Crystal record: MgLiCuZn (F-43m)

MgLiCuZn was derived from MgScCuZn (F-43m) by replacing Sc by Li.

The geometry is from r2SCAN (our DFT code, 500 eV cutoff) under symmetry constraints. Single-point runs followed with RPA@r2SCAN (VASP). Values from PBEsol (our DFT code) and the machine-learned potential PET-MAD-S 1.6 follow a separate relaxation.

Computing times, on virtual CPUs of a shared Intel Xeon server
Method | k-points | One run
r2SCAN (our DFT code) | 9×9×9 | 42 s on 1 CPU
PBEsol (our DFT code) | 9×9×9 | 28 s on 1 CPU
SCAN (GPAW) | 9×9×9 | not given
HSE06 (our DFT code) | 7×7×7 | 69 s on 2 CPUs
HISS (our DFT code) | 7×7×7 | 71 s on 2 CPUs
RPA@r2SCAN (VASP) | n/a | not given
PET-MAD-S 1.6 | n/a | under 1 s on 1 CPU
One run is the wall time to compute the 4-atom cell from scratch, at fixed geometry with those k-points, plus any analysis of its bands, orbitals and charges, which differs between methods. The RPA's time for a cell covers about twenty starts of its program, on the primitive cell and several k-meshes, which count as one run.

A machine-learned potential finds that this structure, once disturbed, distorts and gains at least 39 meV per atom. The RPA's numerical error is about 5 meV per atom in a crystal with a clear gap and 15 in one without, or at times three times that, so it doesn't resolve smaller differences. The Fermi velocity is from interpolated bands, which at times puts it 10 to 20% too low. The density of states is a broadened average over interpolated bands, and can be 20% or more from the value at the Fermi level itself.

Property | Method and value
Formation energy (eV/atom) | r2SCAN gives −0.043, PBEsol gives −0.044, RPA@r2SCAN gives −0.045, PET-MAD-S 1.6 gives −0.055
Volume per atom (Å³) | r2SCAN gives 14.95, PBEsol gives 14.76, PET-MAD-S 1.6 gives 14.98
Bulk modulus (GPa) | PBEsol gives 56
Density of states at E_F (states/eV per atom) | r2SCAN gives 0.29, PBEsol gives 0.31
Shear modulus (GPa) | PBEsol gives 17
Highest phonon at Γ (cm⁻¹) | r2SCAN gives 362, PBEsol gives 359, PET-MAD-S 1.6 gives 361
Mean Fermi velocity (10⁵ m/s) | r2SCAN gives 11.4, PBEsol gives 10.8

It has no band gap in r2SCAN. Local-orbital optB88-vdW in the program CP2K has no result, as it failed a test of convergence.

At 0 K, r2SCAN finds no imaginary vibration at the zone centre, though PET-MAD-S 1.6 finds almost no stiffness against one strain.

The crystal is cubic, F-43m (No. 216), with a = 6.207 Å. Its sites are Mg 4b (0, 0, 1/2); Li 4a (0, 0, 0); Cu 4c (1/4, 1/4, 1/4); Zn 4d (1/4, 1/4, 3/4).